Relaxed structures: Mo4SSe7

One point defect at a time was put into Mo4SSe7: Mo vacancy (site 1 of 4); H interstitial. The perfect cell has 36 atoms. Its lattice was held, and the atoms relaxed.

A neutral Mo vacancy (site 1 of 4) in Mo4SSe7 (P3m1), 36-atom cell, spin-polarized, relaxed in PBE+D3(BJ) (GPAW):
{"group": "P31m", "cell": {"a": 5.644, "c": 25.256}, "sites": [["Mo", "1a", 0, 0, 0.1265], ["Mo", "2b", "1/3", "2/3", 0.1265], ["Mo", "2b", "1/3", "2/3", 0.6137], ["Mo", "3c", 0, 0.3332, 0.8744], ["Mo", "3c", 0, 0.3338, 0.3792], ["S", "3c", 0, 0.3392, 0.559], ["Se", "1a", 0, 0, 0.3127], ["Se", "1a", 0, 0, 0.4456], ["Se", "1a", 0, 0, 0.8075], ["Se", "1a", 0, 0, 0.9408], ["Se", "2b", "1/3", "2/3", 0.3126], ["Se", "2b", "1/3", "2/3", 0.4458], ["Se", "2b", "1/3", "2/3", 0.8078], ["Se", "2b", "1/3", "2/3", 0.9409], ["Se", "3c", 0, 0.3333, 0.06], ["Se", "3c", 0, 0.3333, 0.193], ["Se", "3c", 0, 0.3472, 0.6849]]}

A neutral H interstitial in Mo4SSe7 (P3m1), 36-atom cell, relaxed in PBE+D3(BJ) (GPAW):
{"group": "P31m", "cell": {"a": 5.644, "c": 25.256}, "sites": [["H", "1a", 0, 0, 0.8738], ["Mo", "3c", 0, 0.3335, 0.1258], ["Mo", "3c", 0, 0.3335, 0.6205], ["Mo", "3c", 0, 0.6628, 0.8737], ["Mo", "3c", 0, 0.6667, 0.3776], ["S", "3c", 0, 0.6668, 0.5604], ["Se", "3c", 0, 0.3333, 0.3111], ["Se", "3c", 0, 0.3333, 0.4442], ["Se", "3c", 0, 0.3353, 0.8053], ["Se", "3c", 0, 0.3354, 0.9421], ["Se", "3c", 0, 0.6668, 0.1924], ["Se", "3c", 0, 0.6668, 0.0593], ["Se", "3c", 0, 0.6669, 0.6876]]}
